Relaxed structures: GeSi3O8

One point defect at a time was put into GeSi3O8: O vacancy (site 2 of 3); Ge-on-Si antisite (site 1 of 2); He interstitial. The perfect cell has 24 atoms. Its lattice was held, and the atoms relaxed.

A neutral O vacancy (site 2 of 3) in GeSi3O8 (Cmmm), 24-atom cell, relaxed in PBEsol (GPAW):
23
Lattice="4.233 4.2659 0 -4.2956 4.2624 0 0.0313 -4.2642 5.493" pbc="T T T"
O 1.342 2.944 0.005
Ge -0.012 4.283 0.017
O -1.363 5.627 0.005
Ge 3.985 4.016 0.196
O 0.845 0.852 1.448
Si -2.131 2.148 1.356
Si 2.034 2.05 1.376
O -0.853 3.436 1.447
O 0.824 5.126 1.43
O -1.317 1.272 2.706
O 2.995 1.379 2.708
O -3.013 2.955 2.706
O 1.356 3.006 2.708
Si 0.06 0.06 2.758
Si -0.005 4.291 2.788
O -0.803 -0.809 4.042
O -0.905 3.384 4.008
O -3.444 0.825 4.096
O 0.873 0.879 4.059
Si -2.205 2.073 4.073
Si 2.157 2.174 4.095
O -1.297 -2.902 5.479
O -2.891 -1.319 5.479

A neutral Ge-on-Si antisite (site 1 of 2) in GeSi3O8 (Cmmm), 24-atom cell, relaxed in PBEsol (GPAW):
24
Lattice="4.233 4.2659 0 -4.2956 4.2624 0 0.0313 -4.2642 5.493" pbc="T T T"
O -1.35 1.34 0.01
O -2.945 2.923 0.01
O 0.81 0.817 1.438
Si -2.148 2.131 1.396
Ge 2.116 2.133 1.395
O -0.866 3.423 1.436
O 3.423 3.449 1.438
O 0.804 5.105 1.436
O -1.316 1.306 2.737
O -2.98 2.957 2.737
Si 0 0 2.759
O 2.975 1.281 2.819
O 1.258 2.985 2.819
Si -0.031 4.264 2.759
O -0.842 -0.849 4.052
O -3.421 0.848 4.061
O 0.842 0.849 4.052
Si -2.148 2.131 4.069
Si 2.116 2.133 4.125
O -0.874 3.414 4.061
O 1.329 -1.319 5.419
O -1.329 1.319 5.419
Ge 0 0 5.484
Ge -0.031 4.264 5.48

A neutral He interstitial in GeSi3O8 (Cmmm), 24-atom cell, relaxed in r2SCAN (VASP):
{"group": "C2/m", "cell": {"a": 8.474, "b": 10.906, "c": 5.968, "beta": 134.78}, "sites": [["Ge", "4i", 0.2487, 0.5, 0.9926], ["He", "2c", 0, 0, 0.5], ["O", "4i", 0.0638, 0.5, 0.3122], ["O", "4i", 0.0678, 0, 0.2753], ["O", "8j", 0.0562, 0.2489, 0.3], ["O", "8j", 0.2382, 0.3667, 0.7919], ["O", "8j", 0.2459, 0.1292, 0.7966], ["Si", "4e", 0.25, 0.25, 0], ["Si", "8j", 0.2486, 0.3728, 0.5035]]}

A neutral He interstitial in GeSi3O8 (Cmmm), 24-atom cell, relaxed in PBEsol (GPAW):
{"group": "C2/m", "cell": {"a": 8.529, "b": 10.986, "c": 6.01, "beta": 134.8}, "sites": [["Ge", "4i", 0.2492, 0, 0.4931], ["He", "2b", 0, 0.5, 0], ["O", "4i", 0.0639, 0, 0.8114], ["O", "4i", 0.0677, 0.5, 0.774], ["O", "8j", 0.0562, 0.2512, 0.7995], ["O", "8j", 0.2373, 0.1333, 0.2909], ["O", "8j", 0.2455, 0.3707, 0.2964], ["Si", "4f", 0.25, 0.25, 0.5], ["Si", "8j", 0.2486, 0.1272, 0.003]]}
